Relaxed structures: NiCu3

The crystal structure of NiCu3 was changed from I4/mmm to P4/mmm, Cmmm or Pmmm. The composition was held, and the atoms and the lattice relaxed within each structure's symmetry.

NiCu3 (I4/mmm), relaxed in r2SCAN+rVV10 (our DFT code):
{"group": "I4/mmm", "cell": {"a": 3.556, "c": 6.955}, "sites": [["Cu", "2b", 0, 0, 0.5], ["Cu", "4d", 0, 0.5, 0.25], ["Ni", "2a", 0, 0, 0]]}

NiCu3 (I4/mmm), relaxed in MS-B86bl (VASP):
{"group": "I4/mmm", "cell": {"a": 3.583, "c": 6.938}, "sites": [["Cu", "2b", 0, 0, 0.5], ["Cu", "4d", 0, 0.5, 0.25], ["Ni", "2a", 0, 0, 0]]}

NiCu3 (I4/mmm), relaxed in AM05 (SIESTA):
{"group": "I4/mmm", "cell": {"a": 3.546, "c": 6.955}, "sites": [["Cu", "2b", 0, 0, 0.5], ["Cu", "4d", 0, 0.5, 0.25], ["Ni", "2a", 0, 0, 0]]}

NiCu3 (P4/mmm), relaxed in AM05 (SIESTA):
{"group": "P4/mmm", "cell": {"a": 2.49, "c": 7.057}, "sites": [["Cu", "1b", 0, 0, 0.5], ["Cu", "2h", 0.5, 0.5, 0.246], ["Ni", "1a", 0, 0, 0]]}

NiCu3 (Cmmm), relaxed in r2SCAN (our DFT code):
{"group": "Cmmm", "cell": {"a": 5.034, "b": 7.022, "c": 2.517}, "sites": [["Cu", "2b", 0, 0.5, 0], ["Cu", "4f", 0.25, 0.25, 0.5], ["Ni", "2a", 0, 0, 0]]}

NiCu3 (Cmmm), relaxed in r2SCAN+rVV10 (our DFT code):
{"group": "Cmmm", "cell": {"a": 5.013, "b": 6.998, "c": 2.506}, "sites": [["Cu", "2b", 0, 0.5, 0], ["Cu", "4f", 0.25, 0.25, 0.5], ["Ni", "2a", 0, 0, 0]]}

NiCu3 (Cmmm), relaxed in AM05 (SIESTA):
{"group": "Cmmm", "cell": {"a": 5.006, "b": 6.978, "c": 2.5}, "sites": [["Cu", "2b", 0, 0.5, 0], ["Cu", "4f", 0.25, 0.25, 0.5], ["Ni", "2a", 0, 0, 0]]}

NiCu3 (Pmmm), relaxed in r2SCAN+rVV10 (our DFT code):
{"group": "Pmmm", "cell": {"a": 2.507, "b": 3.498, "c": 5.015}, "sites": [["Cu", "1c", 0, 0, 0.5], ["Cu", "2t", 0.5, 0.5, 0.2465], ["Ni", "1a", 0, 0, 0]]}

NiCu3 (Pmmm), relaxed in MS-B86bl (VASP):
{"group": "Pmmm", "cell": {"a": 2.536, "b": 3.478, "c": 5.048}, "sites": [["Cu", "1c", 0, 0, 0.5], ["Cu", "2t", 0.5, 0.5, 0.246], ["Ni", "1a", 0, 0, 0]]}

NiCu3 (Pmmm), relaxed in AM05 (SIESTA):
{"group": "Pmmm", "cell": {"a": 2.499, "b": 3.492, "c": 5.008}, "sites": [["Cu", "1c", 0, 0, 0.5], ["Cu", "2t", 0.5, 0.5, 0.2468], ["Ni", "1a", 0, 0, 0]]}
